Relaxed structures: YNi2In

One point defect at a time was put into YNi2In: Ni vacancy; Ni-on-In antisite; Y-on-In antisite. The perfect cell has 32 atoms. Its lattice was held, and the atoms relaxed.

A neutral Ni vacancy in YNi2In (P63/mmc), 32-atom cell, relaxed in r2SCAN:
{"group": "P3m1", "cell": {"a": 8.731, "c": 8.538}, "sites": [["In", "1c", "2/3", "1/3", 0.0006], ["In", "1c", "2/3", "1/3", 0.4949], ["In", "3d", 0.1661, 0.3322, 0.5042], ["In", "3d", 0.1681, 0.3363, 0.001], ["Ni", "1a", 0, 0, 0.0542], ["Ni", "1b", "1/3", "2/3", 0.5859], ["Ni", "1b", "1/3", "2/3", 0.9184], ["Ni", "3d", 0.0002, 0.5001, 0.422], ["Ni", "3d", 0.3314, 0.1657, 0.9249], ["Ni", "3d", 0.3385, 0.1693, 0.5776], ["Ni", "3d", 0.5008, 0.0015, 0.0815], ["Y", "1a", 0, 0, 0.7388], ["Y", "1b", "1/3", "2/3", 0.2529], ["Y", "3d", 0.3343, 0.1671, 0.2494], ["Y", "3d", 0.5008, 0.0017, 0.7518]]}

A neutral Ni vacancy in YNi2In (P63/mmc), 32-atom cell, relaxed in PBEsol:
{"group": "P3m1", "cell": {"a": 8.697, "c": 8.371}, "sites": [["In", "1c", "2/3", "1/3", 0.0029], ["In", "1c", "2/3", "1/3", 0.4923], ["In", "3d", 0.1661, 0.3321, 0.5043], ["In", "3d", 0.1683, 0.3366, 0.9998], ["Ni", "1a", 0, 0, 0.0576], ["Ni", "1b", "1/3", "2/3", 0.5894], ["Ni", "1b", "1/3", "2/3", 0.9134], ["Ni", "3d", 0.0005, 0.5003, 0.4173], ["Ni", "3d", 0.3316, 0.1658, 0.9203], ["Ni", "3d", 0.3391, 0.1696, 0.5827], ["Ni", "3d", 0.5008, 0.0016, 0.0861], ["Y", "1a", 0, 0, 0.7386], ["Y", "1b", "1/3", "2/3", 0.2526], ["Y", "3d", 0.3301, 0.1651, 0.2498], ["Y", "3d", 0.5016, 0.0033, 0.7517]]}

A neutral Ni-on-In antisite in YNi2In (P63/mmc), 32-atom cell, relaxed in r2SCAN:
{"group": "P-3m1", "cell": {"a": 8.731, "c": 8.538}, "sites": [["In", "1b", 0, 0, 0.5], ["In", "3e", 0, 0.5, 0], ["In", "3f", 0, 0.5, 0.5], ["Ni", "1a", 0, 0, 0], ["Ni", "2d", "1/3", "2/3", 0.0828], ["Ni", "2d", "1/3", "2/3", 0.4206], ["Ni", "6i", 0.1578, 0.3156, 0.9325], ["Ni", "6i", 0.1671, 0.3342, 0.5733], ["Y", "2d", "1/3", "2/3", 0.7517], ["Y", "6i", 0.1613, 0.3227, 0.2484]]}

A neutral Ni-on-In antisite in YNi2In (P63/mmc), 32-atom cell, relaxed in PBEsol:
{"group": "P-3m1", "cell": {"a": 8.697, "c": 8.371}, "sites": [["In", "1b", 0, 0, 0.5], ["In", "3e", 0, 0.5, 0], ["In", "3f", 0, 0.5, 0.5], ["Ni", "1a", 0, 0, 0], ["Ni", "2d", "1/3", "2/3", 0.0894], ["Ni", "2d", "1/3", "2/3", 0.4156], ["Ni", "6i", 0.158, 0.316, 0.927], ["Ni", "6i", 0.1672, 0.3343, 0.5793], ["Y", "2d", "1/3", "2/3", 0.7524], ["Y", "6i", 0.1611, 0.3222, 0.2483]]}

A neutral Y-on-In antisite in YNi2In (P63/mmc), 32-atom cell, relaxed in r2SCAN:
{"group": "P-3m1", "cell": {"a": 8.731, "c": 8.538}, "sites": [["In", "1b", 0, 0, 0.5], ["In", "3e", 0, 0.5, 0], ["In", "3f", 0, 0.5, 0.5], ["Ni", "2d", "1/3", "2/3", 0.082], ["Ni", "2d", "1/3", "2/3", 0.4218], ["Ni", "6i", 0.1661, 0.3323, 0.589], ["Ni", "6i", 0.1691, 0.3381, 0.911], ["Y", "1a", 0, 0, 0], ["Y", "2d", "1/3", "2/3", 0.7484], ["Y", "6i", 0.1717, 0.3434, 0.2546]]}

A neutral Y-on-In antisite in YNi2In (P63/mmc), 32-atom cell, relaxed in PBEsol:
{"group": "P-3m1", "cell": {"a": 8.697, "c": 8.371}, "sites": [["In", "1b", 0, 0, 0.5], ["In", "3e", 0, 0.5, 0], ["In", "3f", 0, 0.5, 0.5], ["Ni", "2d", "1/3", "2/3", 0.0849], ["Ni", "2d", "1/3", "2/3", 0.4185], ["Ni", "6i", 0.1661, 0.3323, 0.5906], ["Ni", "6i", 0.1686, 0.3372, 0.9096], ["Y", "1a", 0, 0, 0], ["Y", "2d", "1/3", "2/3", 0.7487], ["Y", "6i", 0.1714, 0.3428, 0.2542]]}
